Relaxed structures: InGaN2

One point defect at a time was put into InGaN2: N vacancy (site 6 of 6); Ga vacancy (site 2 of 3); Ga interstitial. The perfect cell has 36 atoms. Its lattice was held, and the atoms relaxed.

InGaN2 (Cm), relaxed in r2SCAN:
{"group": "Cm", "cell": {"a": 12.379, "b": 3.352, "c": 8.017, "beta": 105.05}, "sites": [["Ga", "2a", 0.2265, 0, 0.4454], ["Ga", "2a", 0.3858, 0.5, 0.768], ["Ga", "2a", 0.4435, 0.5, 0.3967], ["In", "2a", 0.0535, 0.5, 0.1182], ["In", "2a", 0.1089, 0.5, 0.7116], ["In", "2a", 0.2829, 0, 0.0571], ["N", "2a", 0.0962, 0, 0.5453], ["N", "2a", 0.1594, 0, 0.1979], ["N", "2a", 0.2701, 0.5, 0.8907], ["N", "2a", 0.3191, 0.5, 0.5156], ["N", "2a", 0.4306, 0, 0.2645], ["N", "2a", 0.4736, 0, 0.839]]}

InGaN2 (Cm), relaxed in PBE:
{"group": "Cm", "cell": {"a": 12.514, "b": 3.388, "c": 8.1, "beta": 105.09}, "sites": [["Ga", "2a", 0.2263, 0, 0.4453], ["Ga", "2a", 0.3859, 0.5, 0.7683], ["Ga", "2a", 0.4435, 0.5, 0.3965], ["In", "2a", 0.0535, 0.5, 0.118], ["In", "2a", 0.1089, 0.5, 0.712], ["In", "2a", 0.2827, 0, 0.0571], ["N", "2a", 0.0962, 0, 0.546], ["N", "2a", 0.1591, 0, 0.1974], ["N", "2a", 0.2701, 0.5, 0.8912], ["N", "2a", 0.3191, 0.5, 0.5154], ["N", "2a", 0.4307, 0, 0.2639], ["N", "2a", 0.4739, 0, 0.839]]}

A neutral N vacancy (site 6 of 6) in InGaN2 (Cm), 36-atom cell, relaxed in r2SCAN:
35
Lattice="-6.1896 5.0275 -0.0053 6.1896 5.0275 0.0053 2.0883 0 -7.7406" pbc="T T T"
In -0.747 5.008 -7.321
In 5.442 6.723 -7.316
In 5.697 3.352 -7.12
In 2.546 1.7 -6.847
In 2.546 5.004 -6.847
In 2.352 8.379 -6.798
N 3.751 3.352 -6.21
N -2.585 4.988 -6.229
N 3.605 6.742 -6.223
N 0.689 1.738 -5.74
N 0.689 4.965 -5.74
Ga 0.558 3.352 -4.662
Ga 6.724 5.194 -4.64
Ga 0.534 6.537 -4.645
Ga 3.96 3.352 -4.289
Ga -2.254 5.01 -4.32
Ga 3.936 6.721 -4.315
N -1.239 3.352 -3.761
N 4.957 5.045 -3.755
N -1.232 6.685 -3.76
N -4.078 5.034 -3.551
N 2.148 3.352 -3.518
N 2.112 6.697 -3.545
In 1.975 1.694 -2.193
In 1.975 5.01 -2.193
In 1.92 8.379 -2.246
Ga -0.933 3.352 -1.806
Ga 5.261 5.032 -1.775
Ga -0.929 6.699 -1.78
N 0.014 1.683 -1.258
N 0.014 5.02 -1.258
N 0.004 8.379 -1.273
N -2.631 3.352 -0.888
N 3.585 4.999 -0.801
N -2.604 6.731 -0.806

A neutral N vacancy (site 6 of 6) in InGaN2 (Cm), 36-atom cell, relaxed in PBE:
35
Lattice="-6.2572 5.082 -0.0036 6.2572 5.082 0.0036 2.1134 0 -7.8195" pbc="T T T"
In -0.756 5.062 -7.395
In 5.501 6.796 -7.392
In 5.75 3.388 -7.21
In 2.576 1.716 -6.917
In 2.576 5.06 -6.917
In 2.377 8.47 -6.871
N 3.789 3.388 -6.279
N -2.614 5.043 -6.294
N 3.643 6.815 -6.291
N 0.699 1.755 -5.802
N 0.699 5.021 -5.802
Ga 0.567 3.388 -4.711
Ga 6.801 5.258 -4.679
Ga 0.544 6.6 -4.682
Ga -2.279 5.063 -4.365
Ga 3.979 6.795 -4.361
Ga 4.006 3.388 -4.338
N -1.249 3.388 -3.8
N 5.013 5.101 -3.796
N -1.244 6.757 -3.799
N 2.174 3.388 -3.552
N -4.119 5.088 -3.577
N 2.138 6.77 -3.573
In 1.942 8.47 -2.265
In 1.996 1.715 -2.215
In 1.996 5.061 -2.215
Ga -0.942 3.388 -1.822
Ga 5.321 5.087 -1.793
Ga -0.937 6.771 -1.796
N 0.019 1.702 -1.27
N 0.019 5.074 -1.27
N 0.006 8.47 -1.288
N -2.66 3.388 -0.892
N 3.624 5.06 -0.812
N -2.633 6.799 -0.815

A neutral Ga vacancy (site 2 of 3) in InGaN2 (Cm), 36-atom cell, spin-polarized, relaxed in r2SCAN:
35
Lattice="-6.1896 5.0275 -0.0053 6.1896 5.0275 0.0053 2.0883 0 -7.7406" pbc="T T T"
In 5.461 3.351 -7.288
In -0.688 5.028 -7.337
In 5.461 6.704 -7.288
In 2.531 1.656 -6.82
In 2.503 5.028 -6.811
In 2.531 8.399 -6.82
N 3.651 3.354 -6.204
N -2.498 5.028 -6.217
N 3.651 6.701 -6.204
N 0.717 1.899 -5.823
N 0.717 8.156 -5.823
N 0.67 5.028 -5.7
Ga 0.57 3.375 -4.661
Ga 0.57 6.68 -4.661
Ga 3.938 3.313 -4.299
Ga -2.111 5.028 -4.319
Ga 3.938 6.742 -4.299
N -1.195 3.339 -3.749
N -1.195 6.716 -3.749
N 4.656 5.028 -3.608
N 2.129 3.359 -3.507
N 2.129 6.696 -3.507
N -3.794 5.028 -3.404
In 1.898 1.684 -2.261
In 1.898 8.371 -2.261
In 1.948 5.028 -2.212
Ga -0.946 3.346 -1.792
Ga -0.946 6.709 -1.792
Ga 5.25 5.028 -1.747
N -0.001 1.667 -1.247
N -0.006 5.028 -1.236
N -0.001 8.389 -1.247
N -2.651 3.345 -0.879
N -2.651 6.71 -0.879
N 3.555 5.028 -0.814

A neutral Ga vacancy (site 2 of 3) in InGaN2 (Cm), 36-atom cell, spin-polarized, relaxed in PBE:
35
Lattice="-6.2572 5.082 -0.0036 6.2572 5.082 0.0036 2.1134 0 -7.8195" pbc="T T T"
In 5.519 3.386 -7.363
In -0.696 5.082 -7.409
In 5.519 6.779 -7.363
In 2.564 1.676 -6.892
In 2.534 5.082 -6.885
In 2.564 8.488 -6.892
N 3.692 3.392 -6.266
N -2.527 5.082 -6.28
N 3.692 6.772 -6.266
N 0.732 1.94 -5.902
N 0.732 8.224 -5.902
N 0.684 5.082 -5.764
Ga 0.574 3.415 -4.709
Ga 0.574 6.749 -4.709
Ga -2.151 5.082 -4.35
Ga 3.982 3.363 -4.336
Ga 3.982 6.801 -4.336
N -1.209 3.372 -3.787
N -1.209 6.792 -3.787
N 4.701 5.082 -3.64
N 2.145 3.392 -3.537
N 2.145 6.772 -3.537
N -3.846 5.082 -3.435
In 1.924 1.692 -2.287
In 1.924 8.472 -2.287
In 1.978 5.082 -2.235
Ga -0.95 3.382 -1.809
Ga 5.306 5.082 -1.773
Ga -0.95 6.782 -1.809
N 0.005 1.684 -1.26
N 0.005 8.481 -1.26
N 0.002 5.082 -1.249
N -2.676 3.382 -0.882
N -2.676 6.782 -0.882
N 3.593 5.082 -0.813

A neutral Ga interstitial in InGaN2 (Cm), 36-atom cell, relaxed in r2SCAN:
37
Lattice="-6.1896 5.0275 -0.0053 6.1896 5.0275 0.0053 2.0883 0 -7.7406" pbc="T T T"
In 5.525 3.352 -7.34
In -0.702 5.019 -7.304
In 5.487 6.712 -7.298
In 2.497 8.379 -6.839
In 2.473 1.605 -6.631
In 2.473 5.098 -6.631
N -2.513 4.995 -6.218
N 3.677 6.736 -6.213
N 3.671 3.352 -6.135
N 0.669 8.379 -5.698
N 0.621 1.676 -5.639
N 0.621 5.027 -5.639
Ga 6.72 5.008 -4.663
Ga 0.53 6.723 -4.668
Ga 0.561 3.352 -4.636
Ga -2.201 5.011 -4.324
Ga 3.989 6.72 -4.319
Ga 4.008 3.352 -4.246
N -1.245 3.352 -3.795
N 4.964 5.041 -3.727
N -1.226 6.69 -3.733
N 2.171 3.352 -3.559
N -4.032 4.988 -3.588
N 2.158 6.742 -3.582
In 2.125 1.607 -2.317
In 2.125 5.096 -2.317
In 1.897 8.379 -2.255
Ga -1.14 3.352 -1.897
Ga 5.315 5.038 -1.79
Ga -0.874 6.693 -1.796
N -0.004 1.724 -1.264
N -0.004 4.979 -1.264
N 0.009 8.379 -1.254
N -2.701 3.352 -0.859
Ga 1.09 3.352 -0.763
N 3.677 5.085 -0.839
N -2.513 6.646 -0.844

A neutral Ga interstitial in InGaN2 (Cm), 36-atom cell, relaxed in PBE:
37
Lattice="-6.2572 5.082 -0.0036 6.2572 5.082 0.0036 2.1134 0 -7.8195" pbc="T T T"
In 5.596 3.388 -7.401
In -0.707 5.077 -7.381
In 5.55 6.781 -7.378
In 2.534 8.47 -6.909
In 2.505 1.618 -6.704
In 2.505 5.158 -6.704
N -2.535 5.048 -6.283
N 3.722 6.81 -6.279
N 3.71 3.388 -6.201
N 0.689 8.47 -5.757
N 0.635 1.693 -5.705
N 0.635 5.083 -5.705
Ga 0.571 3.388 -4.689
Ga 6.795 5.062 -4.713
Ga 0.538 6.796 -4.716
Ga -2.223 5.065 -4.367
Ga 4.034 6.793 -4.363
Ga 4.046 3.388 -4.29
N -1.252 3.388 -3.831
N 5.019 5.094 -3.769
N -1.238 6.765 -3.773
N 2.19 3.388 -3.583
N -4.075 5.036 -3.619
N 2.182 6.822 -3.616
In 2.135 1.615 -2.347
In 2.135 5.161 -2.347
In 1.92 8.47 -2.27
Ga -1.141 3.388 -1.911
Ga 5.362 5.085 -1.809
Ga -0.896 6.773 -1.813
N 0 1.723 -1.274
N 0 5.053 -1.274
N 0.009 8.47 -1.264
N -2.724 3.388 -0.864
N -2.56 6.729 -0.853
Ga 1.12 3.388 -0.765
N 3.697 5.129 -0.849
